Relaxed structures: YTiNO2

In YTiNO2, one N atom in 8 was replaced by C, S or As. All runs used one cell of 40 atoms, in which the atoms and the lattice relaxed.

YTiNO2 (I212121), relaxed in r2SCAN+D3(BJ)-ATM:
{"group": "I2_12_12_1", "cell": {"a": 5.452, "b": 5.474, "c": 7.64}, "sites": [["N", "4c", 0, 0.25, 0.056], ["O", "4a", 0.1407, 0, 0.75], ["O", "4c", 0, 0.25, 0.4359], ["Ti", "4b", 0.25, 0.0195, 0], ["Y", "4a", 0.2276, 0.5, 0.25]]}

C substituting for N in YTiNO2 (I212121), 1 in 8, spin-polarized, relaxed in r2SCAN:
40
Lattice="5.4685 5.4215 0 -5.5455 5.4991 0 -0.0385 5.4603 7.692" pbc="T T T"
O -1.419 2.147 0.01
O -4.146 6.083 0.01
O -0.03 4.082 1.409
O -0.067 9.569 1.409
N -2.782 4.115 1.506
C 2.725 4.076 1.63
Ti -4.061 5.488 1.908
Ti 1.374 5.497 1.908
Ti -1.471 8.154 1.908
Ti 3.965 8.163 1.908
N 2.706 6.783 2.345
N -2.802 6.868 2.345
O -0.087 12.286 2.408
O -0.048 6.825 2.499
Y -4.173 8.118 3.809
O 4.038 8.753 3.846
O 1.334 10.32 3.846
Y -1.469 11.032 3.809
O 1.225 4.873 3.879
Y -1.439 5.587 3.879
Y 1.343 8.064 3.879
O -1.322 8.778 3.879
O 2.709 6.788 5.268
O -2.805 6.863 5.268
N -0.087 12.286 5.305
N -0.048 6.825 5.412
Ti 1.224 5.446 5.745
Ti -1.32 8.205 5.745
Ti 1.178 10.933 5.759
Ti -1.351 13.638 5.759
O -2.821 9.575 6.238
N -0.063 9.567 6.215
N -0.11 15.004 6.215
O 2.686 9.536 6.26
Y 1.294 8.306 7.653
Y -1.46 10.791 7.661
Y 4.079 10.766 7.653
O 1.24 11.536 7.687
O -1.413 13.035 7.687
Y 1.287 13.781 7.661

C substituting for N in YTiNO2 (I212121), 1 in 8, spin-polarized, relaxed in PBEsol:
40
Lattice="5.4457 5.3967 0 -5.5231 5.4747 0 -0.0387 5.4357 7.6372" pbc="T T T"
O -1.427 2.127 0.007
O -4.116 6.066 0.007
O -0.045 4.069 1.384
O -0.052 9.521 1.384
N -2.771 4.096 1.489
C 2.713 4.057 1.636
Ti -4.045 5.464 1.894
Ti 1.354 5.459 1.898
Ti -1.45 8.13 1.898
Ti 3.948 8.125 1.894
N 2.691 6.747 2.33
N -2.788 6.842 2.33
O -0.087 12.23 2.392
O -0.048 6.795 2.488
O 1.191 4.844 3.847
Y -4.156 8.079 3.779
O -1.288 8.745 3.847
O 4.015 8.716 3.817
O 1.334 10.27 3.817
Y -1.464 10.985 3.779
Y -1.43 5.565 3.854
Y 1.333 8.024 3.854
O -2.796 6.839 5.218
O 2.699 6.751 5.218
N -0.087 12.23 5.263
N -0.048 6.795 5.369
Ti 1.219 5.423 5.708
Ti -1.316 8.167 5.708
Ti 1.177 10.883 5.719
Ti -1.351 13.578 5.719
O -2.81 9.532 6.19
N -0.062 9.523 6.18
O 2.674 9.493 6.228
N -0.112 14.937 6.18
Y 1.294 8.279 7.613
Y -1.462 10.745 7.602
Y 4.055 10.707 7.613
O 1.238 11.481 7.633
O -1.412 12.98 7.633
Y 1.288 13.715 7.602

C substituting for N in YTiNO2 (I212121), 1 in 8, spin-polarized, relaxed in r2SCAN+D3(BJ)-ATM:
40
Lattice="5.4543 5.4137 0 -5.5314 5.4915 0 -0.0386 5.4526 7.6697" pbc="T T T"
O -1.42 2.144 0.008
O -4.131 6.073 0.008
O -0.029 4.075 1.406
O -0.067 9.556 1.406
N -2.775 4.109 1.502
C 2.718 4.07 1.625
Ti -4.052 5.481 1.904
Ti 1.37 5.488 1.904
Ti -1.466 8.143 1.904
Ti 3.956 8.151 1.904
N 2.699 6.773 2.339
N -2.796 6.859 2.339
O -0.087 12.268 2.397
O -0.048 6.816 2.49
Y -4.162 8.11 3.798
O 4.028 8.74 3.834
O 1.329 10.306 3.834
Y -1.465 11.014 3.798
O 1.219 4.867 3.866
Y -1.435 5.577 3.868
Y 1.339 8.054 3.868
O -1.316 8.765 3.866
O 2.703 6.778 5.255
O -2.799 6.854 5.255
N -0.087 12.268 5.289
N -0.048 6.816 5.396
Ti 1.222 5.438 5.731
Ti -1.318 8.193 5.731
Ti 1.176 10.918 5.743
Ti -1.349 13.619 5.743
O 2.679 9.523 6.238
O -2.814 9.562 6.214
N -0.063 9.553 6.198
N -0.111 14.984 6.198
Y 1.293 8.292 7.631
Y -1.458 10.778 7.64
Y 4.065 10.753 7.631
Y 1.285 13.759 7.64
O 1.238 11.519 7.664
O -1.411 13.018 7.664

S substituting for N in YTiNO2 (I212121), 1 in 8, relaxed in r2SCAN:
40
Lattice="5.4988 5.4268 0 -5.6933 5.6217 0 -0.0973 5.5243 7.6688" pbc="T T T"
O -1.363 2.212 0.007
O -4.379 6.172 0.007
O 1.1 6.17 0.036
O -1.343 7.64 0.036
S 2.725 4.094 1.438
N -2.871 4.192 1.445
O -0.16 4.198 1.421
O -0.084 9.613 1.421
Ti -4.15 5.527 1.916
Ti 3.907 8.283 1.916
Ti 1.222 5.732 1.971
Ti -1.465 8.079 1.971
N -2.824 6.876 2.385
N 2.581 6.934 2.385
O -0.219 12.43 2.35
O -0.122 6.905 2.637
O 1.286 4.883 3.828
Y -4.313 8.193 3.785
O 3.957 8.782 3.837
O -1.529 8.927 3.828
O 1.299 10.456 3.837
Y -1.624 11.239 3.785
Y -1.648 5.592 3.991
Y 1.405 8.219 3.991
O 2.709 6.809 5.296
O -2.952 7.001 5.296
N -0.219 12.43 5.268
N -0.122 6.905 5.423
Ti 1.22 5.481 5.665
Ti -1.464 8.329 5.665
Ti 1.07 11.073 5.793
Ti -1.508 13.786 5.793
O 2.628 9.619 6.124
N -0.196 9.695 6.133
N -0.242 15.165 6.133
O -2.968 9.716 6.2
Y 0.917 8.31 7.572
Y -1.58 10.909 7.608
Y 4.339 10.928 7.572
Y 1.142 13.95 7.608

S substituting for N in YTiNO2 (I212121), 1 in 8, relaxed in PBEsol:
40
Lattice="5.4751 5.4082 0 -5.6571 5.5904 0 -0.091 5.4993 7.6153" pbc="T T T"
O -1.349 2.198 0.005
O -4.354 6.142 0.005
O 1.096 6.145 0.036
O -1.323 7.603 0.036
S 2.715 4.079 1.427
N -2.851 4.17 1.429
O -0.15 4.179 1.404
O -0.077 9.569 1.404
Ti -4.127 5.502 1.904
Ti 3.899 8.246 1.904
Ti 1.215 5.702 1.956
Ti -1.442 8.046 1.956
O -0.205 12.373 2.34
N -2.804 6.844 2.368
N 2.577 6.905 2.368
O -0.114 6.874 2.644
O 1.287 4.854 3.797
Y -4.276 8.149 3.757
O 3.937 8.749 3.814
O -1.515 8.894 3.797
O 1.31 10.407 3.814
Y -1.608 11.19 3.757
Y -1.633 5.569 3.961
Y 1.406 8.18 3.961
N -0.205 12.373 5.224
O 2.702 6.782 5.253
O -2.93 6.966 5.253
N -0.114 6.874 5.383
Ti 1.223 5.457 5.627
Ti -1.451 8.291 5.627
Ti 1.081 11.024 5.753
Ti -1.491 13.722 5.753
O 2.624 9.578 6.1
N -0.187 9.652 6.09
N -0.223 15.095 6.09
O -2.942 9.669 6.165
Y 0.921 8.275 7.516
Y 4.326 10.882 7.516
Y -1.56 10.855 7.556
Y 1.15 13.892 7.556

S substituting for N in YTiNO2 (I212121), 1 in 8, relaxed in r2SCAN+D3(BJ)-ATM:
40
Lattice="5.4852 5.4196 0 -5.6746 5.6095 0 -0.0947 5.5146 7.6471" pbc="T T T"
O -1.364 2.209 0.006
O -4.358 6.158 0.006
O 1.1 6.159 0.036
O -1.337 7.627 0.036
S 2.719 4.088 1.434
N -2.861 4.183 1.442
O -0.156 4.191 1.419
O -0.081 9.595 1.419
Ti -4.138 5.518 1.911
Ti 3.901 8.268 1.911
Ti 1.22 5.721 1.964
Ti -1.457 8.066 1.964
O -0.213 12.408 2.337
N -2.814 6.864 2.379
N 2.578 6.923 2.379
O -0.118 6.893 2.633
O 1.283 4.875 3.816
Y -4.298 8.18 3.775
O 3.954 8.767 3.827
O -1.52 8.912 3.816
O 1.295 10.439 3.827
Y -1.613 11.216 3.775
Y -1.636 5.58 3.978
Y 1.399 8.206 3.978
O 2.704 6.8 5.283
O -2.941 6.987 5.283
N -0.213 12.408 5.252
N -0.118 6.893 5.409
Ti 1.221 5.472 5.65
Ti -1.458 8.314 5.65
Ti 1.073 11.053 5.776
Ti -1.5 13.762 5.776
O 2.624 9.603 6.109
N -0.192 9.677 6.117
N -0.234 15.138 6.117
O -2.956 9.698 6.178
Y 0.923 8.293 7.55
Y 4.326 10.913 7.55
Y -1.574 10.892 7.586
Y 1.147 13.924 7.586

As substituting for N in YTiNO2 (I212121), 1 in 8, relaxed in r2SCAN:
40
Lattice="5.4925 5.4157 0 -5.7406 5.665 0 -0.1241 5.5403 7.7072" pbc="T T T"
O -1.396 2.225 0.035
O -4.406 6.21 0.035
O 1.062 6.216 0.021
O -1.372 7.635 0.021
N -2.901 4.218 1.408
O -0.24 4.258 1.415
O -0.071 9.593 1.415
As 2.715 4.093 1.601
Ti -4.153 5.541 1.911
Ti 1.175 5.794 1.917
Ti -1.485 8.057 1.917
Ti 3.843 8.309 1.911
O -0.279 12.466 2.345
N -2.832 6.857 2.423
N 2.522 6.994 2.423
O -0.155 6.925 2.705
Y -4.379 8.228 3.766
Y -1.672 11.287 3.766
O 1.075 4.914 3.894
O 3.945 8.786 3.86
O -1.385 8.937 3.894
O 1.237 10.481 3.86
Y -1.619 5.609 4.022
Y 1.308 8.242 4.022
O 2.676 6.796 5.306
O -2.986 7.055 5.306
N -0.279 12.466 5.3
N -0.155 6.925 5.517
Ti 1.19 5.496 5.662
Ti -1.501 8.355 5.662
Ti 1.019 11.088 5.801
Ti -1.577 13.843 5.801
O 2.591 9.633 6.146
N -0.227 9.73 6.194
O -3.025 9.758 6.171
N -0.332 15.201 6.194
Y 0.843 8.328 7.648
Y -1.647 10.94 7.601
Y 4.339 10.938 7.648
Y 1.089 13.991 7.601

As substituting for N in YTiNO2 (I212121), 1 in 8, relaxed in PBEsol:
40
Lattice="5.4658 5.3966 0 -5.705 5.6372 0 -0.1196 5.5169 7.6508" pbc="T T T"
O -1.384 2.21 0.029
O -4.381 6.185 0.029
O 1.057 6.19 0.018
O -1.356 7.602 0.018
N -2.882 4.198 1.389
O -0.23 4.237 1.395
O -0.069 9.555 1.395
As 2.703 4.078 1.599
Ti -4.128 5.519 1.899
Ti 1.162 5.767 1.906
Ti -1.461 8.025 1.906
Ti 3.829 8.273 1.899
O -0.269 12.413 2.329
N -2.815 6.832 2.41
N 2.516 6.96 2.41
O -0.15 6.896 2.707
Y -4.353 8.187 3.74
Y -1.651 11.242 3.74
O 3.924 8.754 3.834
O 1.243 10.434 3.834
O 1.053 4.885 3.854
O -1.353 8.907 3.854
Y -1.604 5.586 3.994
Y 1.305 8.206 3.994
O 2.668 6.769 5.258
O -2.967 7.023 5.258
N -0.269 12.413 5.26
N -0.15 6.896 5.475
Ti 1.188 5.472 5.62
Ti -1.487 8.32 5.62
Ti 1.029 11.044 5.763
Ti -1.567 13.782 5.763
O 2.583 9.594 6.126
O -3.002 9.715 6.124
N -0.22 9.689 6.149
N -0.318 15.137 6.149
Y -1.629 10.891 7.542
Y 1.091 13.935 7.542
Y 0.841 8.295 7.591
Y 4.325 10.894 7.591

As substituting for N in YTiNO2 (I212121), 1 in 8, relaxed in r2SCAN+D3(BJ)-ATM:
40
Lattice="5.4789 5.4077 0 -5.7229 5.6531 0 -0.122 5.5304 7.6817" pbc="T T T"
O -1.401 2.223 0.03
O -4.383 6.195 0.03
O 1.06 6.203 0.02
O -1.365 7.622 0.02
N -2.892 4.209 1.407
O -0.236 4.249 1.411
O -0.069 9.577 1.411
As 2.709 4.086 1.592
Ti -4.141 5.533 1.907
Ti 1.172 5.78 1.915
Ti -1.477 8.046 1.915
Ti 3.836 8.293 1.907
O -0.275 12.443 2.325
N -2.823 6.846 2.417
N 2.518 6.98 2.417
O -0.153 6.913 2.7
Y -4.368 8.218 3.755
O 3.944 8.769 3.847
O 1.23 10.464 3.847
Y -1.66 11.261 3.755
O 1.071 4.905 3.877
O -1.376 8.921 3.877
Y -1.609 5.595 4.01
Y 1.304 8.23 4.01
O 2.673 6.786 5.289
O -2.978 7.04 5.289
N -0.275 12.443 5.281
N -0.153 6.913 5.5
Ti 1.191 5.487 5.647
Ti -1.496 8.339 5.647
Ti 1.021 11.07 5.785
Ti -1.57 13.816 5.785
O 2.587 9.617 6.122
O -3.014 9.739 6.143
N -0.224 9.712 6.174
N -0.325 15.175 6.174
Y 0.845 8.311 7.623
Y -1.643 10.923 7.578
Y 4.328 10.923 7.623
Y 1.094 13.964 7.578
